Relaxed structures: Co7Ni2AgCu2

One point defect at a time was put into Co7Ni2AgCu2: Co vacancy (site 2 of 7); Ag-on-Ni antisite (next to 1 Ag, 7 Co, 3 Cu and 1 Ni). The perfect cell has 36 atoms. Its lattice was held, and the atoms relaxed.

Co7Ni2AgCu2 (Cm), spin-polarized, relaxed in PBEsol:
{"group": "Cm", "cell": {"a": 12.764, "b": 3.513, "c": 7.168, "beta": 124.04}, "sites": [["Ag", "2a", 0.1677, 0.5, 0.6672], ["Co", "2a", 0.1625, 0, 0.4043], ["Co", "2a", 0.1658, 0, 0.9242], ["Co", "2a", 0.3367, 0.5, 0.0895], ["Co", "2a", 0.3421, 0, 0.844], ["Co", "2a", 0.4925, 0.5, 0.4911], ["Co", "2a", 0.498, 0, 0.2445], ["Co", "2a", 0.4988, 0, 0.7531], ["Cu", "2a", 0.0008, 0, 0], ["Cu", "2a", 0.3321, 0, 0.3334], ["Ni", "2a", 0.167, 0.5, 0.1667], ["Ni", "2a", 0.336, 0.5, 0.5819]]}

Co7Ni2AgCu2 (Cm), spin-polarized, relaxed in r2SCAN:
{"group": "Cm", "cell": {"a": 12.607, "b": 3.67, "c": 7.333, "beta": 125.56}, "sites": [["Ag", "2a", 0.168, 0.5, 0.6704], ["Co", "2a", 0.1617, 0, 0.9159], ["Co", "2a", 0.168, 0, 0.4154], ["Co", "2a", 0.3378, 0.5, 0.5821], ["Co", "2a", 0.3416, 0, 0.8423], ["Co", "2a", 0.4928, 0.5, 0.4905], ["Co", "2a", 0.4952, 0, 0.7504], ["Co", "2a", 0.4998, 0, 0.2446], ["Cu", "2a", 0.0029, 0, 0.0056], ["Cu", "2a", 0.3295, 0, 0.3256], ["Ni", "2a", 0.1654, 0.5, 0.165], ["Ni", "2a", 0.3371, 0.5, 0.0922]]}

A neutral Co vacancy (site 2 of 7) in Co7Ni2AgCu2 (Cm), 36-atom cell, spin-polarized, relaxed in PBEsol:
35
Lattice="-3.9743 0 5.9652 6.3816 -5.2697 -0.0409 6.3816 5.2697 -0.0409" pbc="T T T"
Cu 6.434 -1.757 -0.01
Co 10.357 0.043 0.377
Co 3.976 1.714 0.418
Co 3.996 -1.757 0.452
Co 7.791 3.513 0.846
Co 7.741 -3.585 0.917
Co 7.741 0.072 0.917
Co 5.412 -3.538 1.426
Co 5.412 0.025 1.426
Co 5.383 3.513 1.421
Ag 9.249 -1.757 1.77
Ag 2.925 -3.495 1.979
Ag 2.925 -0.019 1.979
Ni 6.803 -1.757 2.449
Ni 6.81 1.789 2.44
Ni 0.428 -0.032 2.481
Co 4.458 -1.757 3.029
Co -1.949 -0.027 3.029
Co 4.433 1.783 2.988
Co 8.325 -0.006 3.461
Co 1.943 1.763 3.502
Co 1.964 -1.757 3.567
Cu 5.873 0.003 3.928
Cu -0.508 -1.757 3.976
Cu -0.508 1.754 3.969
Co 3.382 3.513 4.415
Co 3.439 -3.495 4.499
Co 3.439 -0.018 4.499
Ni 0.956 -3.499 4.94
Ni 7.298 -1.757 4.909
Ni 0.956 -0.014 4.94
Co -1.531 0.003 5.422
Co 4.851 1.754 5.381
Cu 8.771 -0.022 5.862
Cu 2.389 1.779 5.903

A neutral Ag-on-Ni antisite (next to 1 Ag, 7 Co, 3 Cu and 1 Ni) in Co7Ni2AgCu2 (Cm), 36-atom cell, spin-polarized, relaxed in PBEsol:
36
Lattice="-3.9743 0 5.9652 6.3816 -5.2697 -0.0409 6.3816 5.2697 -0.0409" pbc="T T T"
Cu 6.38 1.769 -0.031
Cu 6.38 5.257 -0.031
Co 3.987 -1.757 0.443
Co 10.351 0.006 0.386
Co 3.969 1.75 0.427
Co 7.824 -3.544 0.802
Co 7.824 0.031 0.802
Co 7.781 3.513 0.891
Co 5.376 -3.582 1.382
Co 5.376 0.069 1.382
Co 5.447 3.513 1.458
Ag 9.296 1.749 1.911
Ag 2.915 0.008 1.952
Ag 2.964 3.513 1.95
Ag 6.799 -1.757 2.443
Ni 6.82 1.726 2.442
Ni 0.439 0.03 2.483
Co -1.918 -0.003 3.036
Co 4.463 1.759 2.995
Co 4.324 -1.757 3.066
Co 1.912 -1.757 3.491
Co 8.369 0.033 3.523
Co 1.987 1.723 3.564
Cu -0.504 -1.757 3.963
Cu 5.848 0.028 3.959
Cu -0.533 1.728 4
Co 3.391 -3.532 4.455
Co 3.391 0.019 4.455
Co 3.396 3.513 4.468
Ni 0.932 -0.005 4.933
Ni 7.314 1.762 4.892
Ni 0.95 3.513 5.019
Co 4.851 -1.757 5.383
Co -1.534 -0.029 5.419
Co 4.848 1.786 5.378
Cu 2.394 -1.757 5.868

A neutral Ag-on-Ni antisite (next to 1 Ag, 7 Co, 3 Cu and 1 Ni) in Co7Ni2AgCu2 (Cm), 36-atom cell, spin-polarized, relaxed in r2SCAN:
36
Lattice="-4.0733 0 6.0977 6.3014 -5.5053 -0.2012 6.3014 5.5053 -0.2012" pbc="T T T"
Cu 12.576 -0.005 -0.395
Cu 6.274 1.84 -0.194
Co 10.167 -0.004 0.155
Co 3.89 -1.835 0.37
Co 3.865 1.839 0.356
Co 7.691 -3.698 0.645
Co 7.691 0.028 0.645
Co 7.674 3.67 0.68
Co 5.269 -3.738 1.235
Co 5.269 0.068 1.235
Co 5.349 3.67 1.321
Ag 9.124 1.835 1.694
Ag 2.822 0 1.895
Ag 2.876 3.67 1.905
Ag 6.637 -1.835 2.293
Ni 6.66 1.809 2.279
Ni 0.359 0.027 2.48
Co 4.347 1.828 2.875
Co 4.193 -1.835 2.986
Co -1.955 0.007 3.076
Co 8.205 0.043 3.31
Co 1.789 -1.835 3.433
Co 1.903 1.792 3.511
Cu 5.714 0.021 3.825
Cu -0.587 -1.835 4.014
Cu -0.588 1.814 4.027
Co 3.254 -3.667 4.416
Co 3.254 -0.003 4.416
Co 3.246 3.67 4.429
Ni 7.11 1.832 4.733
Ni 0.808 0.003 4.934
Ni 0.827 3.67 5.04
Co 4.666 -1.835 5.29
Co 4.65 1.84 5.262
Co -1.651 -0.005 5.463
Cu 2.19 -1.835 5.827
